Relaxed structures: Co3SnC

Biaxial strain was applied to Co3SnC in the (001) plane. Positive strain is tensile. Indices refer to the conventional cell of the ordered crystal (Pm-3m). The atoms and the rest of the lattice relaxed, so that the only stress is the imposed one.

Co3SnC (Pm-3m), spin-polarized, relaxed in PBE (VASP):
{"group": "Pm-3m", "cell": {"a": 3.843}, "sites": [["C", "1b", 0.5, 0.5, 0.5], ["Co", "3c", 0, 0.5, 0.5], ["Sn", "1a", 0, 0, 0]]}

Co3SnC (Pm-3m), spin-polarized, relaxed in WC (SIESTA):
{"group": "Pm-3m", "cell": {"a": 3.815}, "sites": [["C", "1b", 0.5, 0.5, 0.5], ["Co", "3c", 0, 0.5, 0.5], ["Sn", "1a", 0, 0, 0]]}

Co3SnC (Pm-3m), -2.4% biaxial strain in the (001) plane, spin-polarized, relaxed in PBE (VASP):
{"group": "P4/mmm", "cell": {"a": 3.75, "c": 3.917}, "sites": [["C", "1d", 0.5, 0.5, 0.5], ["Co", "1c", 0.5, 0.5, 0], ["Co", "2e", 0, 0.5, 0.5], ["Sn", "1a", 0, 0, 0]]}

Co3SnC (Pm-3m), -2.4% biaxial strain in the (001) plane, spin-polarized, relaxed in WC (SIESTA):
{"group": "P4/mmm", "cell": {"a": 3.723, "c": 3.891}, "sites": [["C", "1d", 0.5, 0.5, 0.5], ["Co", "1c", 0.5, 0.5, 0], ["Co", "2e", 0, 0.5, 0.5], ["Sn", "1a", 0, 0, 0]]}

Co3SnC (Pm-3m), -1.2% biaxial strain in the (001) plane, spin-polarized, relaxed in PBE (VASP):
{"group": "P4/mmm", "cell": {"a": 3.796, "c": 3.878}, "sites": [["C", "1d", 0.5, 0.5, 0.5], ["Co", "1c", 0.5, 0.5, 0], ["Co", "2e", 0, 0.5, 0.5], ["Sn", "1a", 0, 0, 0]]}

Co3SnC (Pm-3m), -1.2% biaxial strain in the (001) plane, spin-polarized, relaxed in WC (SIESTA):
{"group": "P4/mmm", "cell": {"a": 3.769, "c": 3.852}, "sites": [["C", "1d", 0.5, 0.5, 0.5], ["Co", "1c", 0.5, 0.5, 0], ["Co", "2e", 0, 0.5, 0.5], ["Sn", "1a", 0, 0, 0]]}

Co3SnC (Pm-3m), +1.2% biaxial strain in the (001) plane, spin-polarized, relaxed in PBE (VASP):
{"group": "P4/mmm", "cell": {"a": 3.889, "c": 3.81}, "sites": [["C", "1d", 0.5, 0.5, 0.5], ["Co", "1c", 0.5, 0.5, 0], ["Co", "2e", 0, 0.5, 0.5], ["Sn", "1a", 0, 0, 0]]}

Co3SnC (Pm-3m), +1.2% biaxial strain in the (001) plane, spin-polarized, relaxed in WC (SIESTA):
{"group": "P4/mmm", "cell": {"a": 3.86, "c": 3.78}, "sites": [["C", "1d", 0.5, 0.5, 0.5], ["Co", "1c", 0.5, 0.5, 0], ["Co", "2e", 0, 0.5, 0.5], ["Sn", "1a", 0, 0, 0]]}

Co3SnC (Pm-3m), +2.4% biaxial strain in the (001) plane, spin-polarized, relaxed in PBE (VASP):
{"group": "P4/mmm", "cell": {"a": 3.935, "c": 3.779}, "sites": [["C", "1d", 0.5, 0.5, 0.5], ["Co", "1c", 0.5, 0.5, 0], ["Co", "2e", 0, 0.5, 0.5], ["Sn", "1a", 0, 0, 0]]}

Co3SnC (Pm-3m), +2.4% biaxial strain in the (001) plane, spin-polarized, relaxed in WC (SIESTA):
{"group": "P4/mmm", "cell": {"a": 3.906, "c": 3.75}, "sites": [["C", "1d", 0.5, 0.5, 0.5], ["Co", "1c", 0.5, 0.5, 0], ["Co", "2e", 0, 0.5, 0.5], ["Sn", "1a", 0, 0, 0]]}

Co3SnC (Pm-3m), +2.4% biaxial strain in the (001) plane, other dimensions held, spin-polarized, relaxed in PBE (VASP):
{"group": "P4/mmm", "cell": {"a": 3.935, "c": 3.843}, "sites": [["C", "1d", 0.5, 0.5, 0.5], ["Co", "1c", 0.5, 0.5, 0], ["Co", "2e", 0, 0.5, 0.5], ["Sn", "1a", 0, 0, 0]]}

Co3SnC (Pm-3m), +2.4% biaxial strain in the (001) plane, other dimensions held, spin-polarized, relaxed in WC (SIESTA):
{"group": "P4/mmm", "cell": {"a": 3.906, "c": 3.815}, "sites": [["C", "1d", 0.5, 0.5, 0.5], ["Co", "1c", 0.5, 0.5, 0], ["Co", "2e", 0, 0.5, 0.5], ["Sn", "1a", 0, 0, 0]]}
